Sn3Si5 (R3m)

The starting structure is that of Si (Fd-3m), with 3/8 of the Si replaced by Sn in one ordered arrangement.

Method
We optimised the atoms and lattice with plane-wave PBE, keeping the symmetry. We then ran r2SCAN on the result. For comparison we relaxed it with the machine-learned potential PET-OMat-S.

Computing times, on virtual CPUs of a shared Intel Xeon (Granite Rapids) server
Method | k-points | One run
PBE | 10×10×10 | 3.7 min on 1 CPU
r2SCAN | 10×10×10 | 5.7 min on 1 CPU
PET-OMat-S | n/a | under 1 s on 1 CPU
One run is the wall time to compute the 8-atom cell from scratch, at fixed geometry with those k-points, plus any analysis of its bands, orbitals and charges, which differs between methods.

The density of states is a broadened average over interpolated bands, and can be 20% or more from the value at the Fermi level itself. The orbitals' densities at the program's own Fermi level add up to more than the PBE density of states. Two such values in three are over 10% too low, and some by half.

Properties
Property | Method and value
Band gap (eV) | PBE gives 0.00, r2SCAN gives 0.11
Formation energy (eV/atom) | PBE gives 0.162, PET-OMat-S gives 0.162
Volume per atom (Å³) | PBE gives 25.98, PET-OMat-S gives 25.91
Bulk modulus (GPa) | PET-OMat-S gives 59
Density of states at E_F (states/eV per atom) | PBE gives 0.02

It has no band gap in PBE, and the states at the Fermi level are mainly Si p and Sn p.

Stability
At 0 K, PET-OMat-S finds no imaginary vibration in a supercell of 32 atoms. In PBE it is unstable against its elements.

Structure
The crystal is trigonal (R3m). Its primitive cell in extended XYZ format, in Å:
8
Lattice="-2.0928 3.6249 0 -2.0928 -3.6249 0 2.0928 1.2083 13.6991" pbc="T T T"
Si -2.093 1.208 11.061
Si 0 0 7.517
Si -2.093 -1.208 4.467
Si 0 0 5.155
Si -2.093 1.208 0.907
Sn 0 2.417 11.987
Sn -2.093 1.208 8.444
Sn -2.093 -1.208 1.833